Computed properties of FeGa2Al6 (P-62m)

The starting structure is a calculated one from the Alexandria database (agm002252057).

We optimised the atoms and lattice with plane-wave r2SCAN in VASP, keeping the symmetry. For comparison we relaxed it with PBEsol (VASP) and the machine-learned potential SevenNet-l3i5.

Computing times, on virtual CPUs of a shared Intel Xeon server
Method | k-points | One run
r2SCAN (VASP) | 6×6×10 | not given
r2SCAN (GPAW) | 6×6×10 | 1.9 min on 8 CPUs
PBEsol (VASP) | 6×6×10 | not given
r2SCAN+SOC (VASP) | 6×6×10 | not given
MS-B86bl (VASP) | 6×6×10 | not given
SevenNet-l3i5 | n/a | under 1 s on 1 CPU
PBEsol+DMFT (w2dynamics) | 10×6×6 | not given
One run is the wall time to compute the 9-atom cell from scratch, at fixed geometry with those k-points, plus any analysis of its bands, orbitals and charges, which differs between methods. DMFT's k-points and times are for primitive cells, which can have fewer atoms, and one run covers its bands and all the iterations of its loop.

r2SCAN tends to overstate a metal's moments. The density of states is a broadened average over interpolated bands, and can be 20% or more from the value at the Fermi level itself. Bulk FeGa2Al6 was computed with parallel spins. At its relaxed geometry under PBEsol, the lower of two antiparallel starts ends within 15 meV per magnetic atom, so the true order is left open. That test may not hold for r2SCAN, which finds much larger moments.

Formation energy (eV/atom): r2SCAN gives −0.055, PBEsol gives −0.138, SevenNet-l3i5 gives −0.184
Spin moment per atom (μB): r2SCAN gives 0.05, PBEsol gives 0.04
Volume per atom (Å³): r2SCAN gives 15.36, PBEsol gives 15.40, SevenNet-l3i5 gives 15.68
Bulk modulus (GPa): PBEsol gives 91, SevenNet-l3i5 gives 72
Density of states at E_F (states/eV per atom): r2SCAN gives 0.26, PBEsol gives 0.29
Shear modulus (GPa): PBEsol gives 48, SevenNet-l3i5 gives 12

It has no band gap in r2SCAN. Dynamical mean-field theory (PBEsol+DMFT in w2dynamics; U = 6.6 eV and J = 0.82 eV on Fe d) describes the paramagnet at 600 K. Such results depend on U and J. The paramagnet is a Fermi liquid. It has a mass enhancement of 1.4 and no large unscreened d moment.

At 0 K, PBEsol finds no imaginary vibration at the zone centre.

data_FeGa2Al6
_symmetry_space_group_name_H-M 'P-62m'
_symmetry_Int_Tables_number 189
_cell_length_a 6.997
_cell_length_b 6.997
_cell_length_c 3.26
_cell_angle_alpha 90
_cell_angle_beta 90
_cell_angle_gamma 120
loop_
_atom_site_label
_atom_site_fract_x
_atom_site_fract_y
_atom_site_fract_z
Al1 0 0.638 0
Al2 0 0.2561 0.5
Fe1 0 0 0
Ga1 0.3333 0.6667 0.5